Computed properties of Pb2Ir2O5 (P4/mmm)

This crystal was derived from Sr2Ir2O5 (P4/mmm; itself made from Sr2Co2O5 by substitution) by replacing Sr by Pb.

Method
Structure relaxed by PBEsol in the program Quantum ESPRESSO. Also run on that structure: LAK (VASP). Relaxed separately: the machine-learned potential MACE-MPA-0.

Computing times, on virtual CPUs of a shared server
Method | k-points | One run
PBEsol (Quantum ESPRESSO) | 5×5×8 | 87 s on 8 CPUs
LAK (VASP) | 5×5×8 | not given
MACE-MPA-0 | n/a | under 1 s on 1 CPU
One run is the wall time to compute the 9-atom cell from scratch, at fixed geometry with those k-points, plus any analysis of its bands, orbitals and charges, which differs between methods.

A machine-learned potential finds that this structure, once disturbed, distorts and gains at least 103 meV per atom. The density of states is a broadened average over interpolated bands, and can be 20% or more from the value at the Fermi level itself. PBEsol often misses the gap of magnetic compounds like this one. The spins were started parallel, and another order may lie lower.

Structure
The crystal is tetragonal (P4/mmm). Its primitive cell in POSCAR format:
Pb2Ir2O5
1.0
5.5496 0 0
0 5.5496 0
0 0 4.0067
O Pb Ir
5 2 2
Direct
0.7493 0.2507 0.5
0.2507 0.7493 0.5
0 0 0
0.7493 0.7493 0.5
0.2507 0.2507 0.5
0.5 0 0
0 0.5 0
0 0 0.5
0.5 0.5 0.5

Properties
Method | Formation energy (eV/atom) | Spin moment per atom (μB) | Volume per atom (Å³) | Density of states at E_F (states/eV per atom)
PBEsol | −0.606 | 0.19 | 13.71 | 0.60
MACE-MPA-0 | −0.726 | n/a | 14.00 | n/a
LAK | n/a | 0.23 | n/a | 0.30

It has no band gap in PBEsol, and the states at the Fermi level are mainly Ir d and O p. In GPAW, PBEsol gives a density of states at E_F of 0.66 states/eV per atom.

Stability
At 0 K, MACE-MPA-0 finds it unstable, with imaginary vibration at the zone centre (down to 195i cm⁻¹).